Relaxed structures: BaZrO3

One point defect at a time was put into strained BaZrO3: O vacancy (site 1 of 2); O vacancy (site 2 of 2); Ba vacancy. The perfect cell has 30 atoms. Its lattice was held, and the atoms relaxed.

BaZrO3 (P4/mmm), under +1.5% of biaxial strain in the (001) plane, relaxed in PBE (Quantum ESPRESSO):
{"group": "P4/mmm", "cell": {"a": 4.3, "c": 4.196}, "sites": [["Ba", "1a", 0, 0, 0], ["O", "1c", 0.5, 0.5, 0], ["O", "2e", 0, 0.5, 0.5], ["Zr", "1d", 0.5, 0.5, 0.5]]}

A neutral O vacancy (site 1 of 2) in BaZrO3 (P4/mmm), under +1.5% of biaxial strain in the (001) plane, 30-atom cell, relaxed in PBE (Quantum ESPRESSO):
{"group": "C2/m", "cell": {"a": 12.015, "b": 8.599, "c": 9.429, "beta": 107.17}, "sites": [["Ba", "4i", 0.0828, 0.5, 0.8322], ["Ba", "4i", 0.0848, 0, 0.8374], ["Ba", "4i", 0.2462, 0.5, 0.4993], ["O", "2c", 0, 0, 0.5], ["O", "4e", 0.25, 0.25, 0], ["O", "4g", 0, 0.2505, 0], ["O", "4i", 0.1642, 0, 0.1666], ["O", "4i", 0.1702, 0.5, 0.1692], ["O", "8j", 0.083, 0.2553, 0.3342], ["O", "8j", 0.1656, 0.2536, 0.6659], ["Zr", "4h", 0, 0.2451, 0.5], ["Zr", "8j", 0.1668, 0.2505, 0.1672]]}

A neutral O vacancy (site 2 of 2) in BaZrO3 (P4/mmm), under +1.5% of biaxial strain in the (001) plane, 30-atom cell, relaxed in PBE (Quantum ESPRESSO):
{"group": "C2/m", "cell": {"a": 12.015, "b": 8.599, "c": 9.429, "beta": 107.17}, "sites": [["Ba", "4g", 0, 0.2509, 0], ["Ba", "8j", 0.1646, 0.2533, 0.6658], ["O", "2c", 0, 0, 0.5], ["O", "4e", 0.25, 0.25, 0], ["O", "4i", 0.0842, 0, 0.8321], ["O", "4i", 0.0857, 0.5, 0.8264], ["O", "4i", 0.1571, 0.5, 0.1563], ["O", "4i", 0.1649, 0, 0.1665], ["O", "4i", 0.2476, 0.5, 0.4997], ["O", "8j", 0.0827, 0.2512, 0.3358], ["Zr", "4i", 0.0822, 0, 0.333], ["Zr", "4i", 0.0858, 0.5, 0.332], ["Zr", "4i", 0.2498, 0.5, 0.9984]]}

A neutral Ba vacancy in BaZrO3 (P4/mmm), under +1.5% of biaxial strain in the (001) plane, 30-atom cell, spin-polarized, relaxed in PBE (Quantum ESPRESSO):
{"group": "C2/m", "cell": {"a": 12.015, "b": 8.599, "c": 9.429, "beta": 107.17}, "sites": [["Ba", "2b", 0, 0.5, 0], ["Ba", "4i", 0.1666, 0.5, 0.6655], ["Ba", "4i", 0.168, 0, 0.6707], ["O", "4f", 0.25, 0.25, 0.5], ["O", "4h", 0, 0.256, 0.5], ["O", "4i", 0.0844, 0.5, 0.3355], ["O", "4i", 0.0855, 0, 0.3465], ["O", "4i", 0.2444, 0.5, 0.9985], ["O", "8j", 0.0857, 0.2596, 0.8278], ["O", "8j", 0.1722, 0.2618, 0.1723], ["Zr", "4e", 0.25, 0.25, 0], ["Zr", "8j", 0.081, 0.2458, 0.3279]]}
